Relaxed structures: Li2TaNbN2Cl2

In Li2TaNbN2Cl2, every N atom was replaced by P or As. Each began in the structure of Li2TaNbN2Cl2, and the atoms and the lattice relaxed within its symmetry.

Li2TaNbN2Cl2 (P-6m2), relaxed in PBE+D3(BJ):
{"group": "P-6m2", "cell": {"a": 3.051, "c": 37.775}, "sites": [["Cl", "2g", 0, 0, 0.0499], ["Cl", "2g", 0, 0, 0.2843], ["Cl", "2g", 0, 0, 0.3833], ["Li", "2i", "2/3", "1/3", 0.1089], ["Li", "2i", "2/3", "1/3", 0.2271], ["Li", "2i", "2/3", "1/3", 0.441], ["N", "2h", "1/3", "2/3", 0.134], ["N", "2h", "1/3", "2/3", 0.2013], ["N", "2h", "1/3", "2/3", 0.4664], ["Nb", "1b", 0, 0, 0.5], ["Nb", "2h", "1/3", "2/3", 0.3339], ["Ta", "1c", "1/3", "2/3", 0], ["Ta", "2g", 0, 0, 0.1678]]}
